Relaxed structures: CrTaO4

Films of CrTaO4 with (110) faces were cut to different thicknesses. Each has the bulk's composition, and bare surfaces. Indices refer to the conventional cell of the ordered crystal (I41md). On the tetragonal axes of the simpler crystal in which Cr and Ta aren't told apart, (110) is of the type {100}. The in-plane lattice was held at the bulk's, and all atoms relaxed.

CrTaO4 (I41md), spin-polarized, relaxed in PBEsol (Quantum ESPRESSO):
{"group": "I4_1md", "cell": {"a": 6.574, "c": 5.966}, "sites": [["Cr", "4a", 0, 0, 0.2504], ["O", "8b", 0, 0.299, 0.2463], ["O", "8b", 0, 0.3045, 0.7478], ["Ta", "4a", 0, 0, 0.7613]]}

The (110) surface of CrTaO4 (I41md), 4.7 Å film, spin-polarized, relaxed in PBEsol (Quantum ESPRESSO):
12
Lattice="5.5232 -0.0003 0 -2.3008 5.0211 0 0 0 17.1952" pbc="T T F"
O 4.967 0.378 6.468
O 0.863 2.922 6.465
Ta 2.162 3.861 7.403
Cr 0.716 1.344 7.534
O 2.512 2.025 8.193
O -1.553 4.531 8.339
O 1.208 4.531 8.856
O -0.25 2.025 9.002
Cr 3.478 1.344 9.662
Ta -0.599 3.861 9.792
O 2.205 0.379 10.728
O 3.625 2.922 10.73

The (110) surface of CrTaO4 (I41md), 7.0 Å film, spin-polarized, relaxed in PBEsol (Quantum ESPRESSO):
18
Lattice="5.5232 -0.0003 0 -2.3008 5.0211 0 0 0 19.5205" pbc="T T F"
O 5.04 0.324 6.467
O 1.025 2.869 6.479
Cr 0.849 1.25 7.49
Ta 2.271 3.835 7.463
O 2.563 1.988 8.253
O -1.398 4.445 8.269
O -0.272 1.94 8.866
O 1.245 4.526 8.904
Cr 3.576 1.268 9.76
Ta -0.432 3.63 9.76
O 1.985 0.507 10.616
O 3.488 3.071 10.654
O 4.652 0.647 11.268
O 0.711 3.091 11.251
Cr 2.394 3.803 12.031
Ta 0.929 1.151 12.057
O -1.731 4.637 13.041
O 2.107 2.206 13.053

The (110) surface of CrTaO4 (I41md), 9.3 Å film, spin-polarized, relaxed in PBEsol (Quantum ESPRESSO):
24
Lattice="5.5232 -0.0003 0 -2.3008 5.0211 0 0 0 21.8457" pbc="T T F"
O 5.002 0.365 6.454
O 0.98 2.885 6.456
Ta 2.219 3.87 7.433
Cr 0.782 1.297 7.505
O 2.501 2.035 8.252
O -1.479 4.471 8.295
O 1.18 4.572 8.845
O -0.32 2.016 8.87
Cr 3.504 1.305 9.71
Ta -0.487 3.731 9.789
O 1.942 0.536 10.617
O 3.51 3.044 10.688
O 4.66 0.534 11.158
O 0.792 3.046 11.228
Ta 0.664 1.22 12.057
Cr 2.354 3.815 12.136
O 2.33 2.061 13.001
O -1.47 4.526 12.976
O -0.329 1.961 13.551
O 1.351 4.545 13.594
Cr -0.368 3.808 14.341
Ta 3.369 1.36 14.413
O 2.13 0.374 15.39
O 3.852 2.875 15.392
